Crystal record: LaPdSiGe (Amm2)

This crystal was built from LaPdGe2 (Cmcm) by replacing 50% of the Ge by Si in an ordered pattern.

Method
The geometry is from r2SCAN (our DFT code, 500 eV cutoff) under symmetry constraints. Values from the hybrid HSE06 (our DFT code), PBEsol (our DFT code) and the machine-learned potential PET-OMat-S follow a separate relaxation.

Computing times, on virtual CPUs of a shared AMD EPYC server
Method | k-points | One run
r2SCAN (our DFT code) | 8×8×8 | 2.9 min on 1 CPU
r2SCAN (VASP) | 8×8×8 | not given
PBEsol (our DFT code) | 8×8×8 | 1.7 min on 1 CPU
SCAN+rVV10 (VASP) | 8×8×8 | not given
r2SCAN+SOC (our DFT code) | 8×8×8 | 4.7 min on 2 CPUs
HSE06 (our DFT code) | 7×7×7 | 94 s on 8 CPUs
PET-OMat-S | n/a | 1.4 s on 1 CPU
One run is the wall time to compute the 8-atom cell from scratch, at fixed geometry with those k-points, plus any analysis of its bands, orbitals and charges, which differs between methods.

HSE06 tends to make a metal's bands too wide and its moments too large, so a GGA is often nearer to measurement. The density of states is a broadened average over interpolated bands, and can be 20% or more from the value at the Fermi level itself.

Structure
The crystal is orthorhombic (Amm2). Its primitive cell in fractional coordinates:
a, b, c = 4.384, 4.323, 8.899 Å; α, β, γ = 90°, 75.74°, 90°
Ge 0.465 0.75 0.0699
Ge 0.2492 0.25 0.5017
Si 0.5377 0.25 0.9245
Si 0.75 0.75 0.5
Pd 0.3197 0.75 0.3606
Pd 0.6779 0.25 0.6441
La 0.1067 0.75 0.7865
La 0.8937 0.25 0.2127

Properties
Method | Formation energy (eV/atom) | Volume per atom (Å³) | Bulk modulus (GPa) | Density of states within 0.4 eV of E_F (states/eV per atom)
r2SCAN | −0.887 | 20.43 | n/a | 0.39
HSE06 | −0.956 | 20.23 | n/a | 0.33
PBEsol | −0.900 | 19.86 | n/a | 0.41
PET-OMat-S | −0.852 | 20.63 | 93 | n/a

It has no band gap in r2SCAN. It has none in HSE06 either.

Stability
At 0 K, PET-OMat-S finds no imaginary vibration in a supercell of 32 atoms. Its r2SCAN energy of mixing from LaPdGe2 and LaPdSi2 in the Cmcm structure is +9 meV/atom.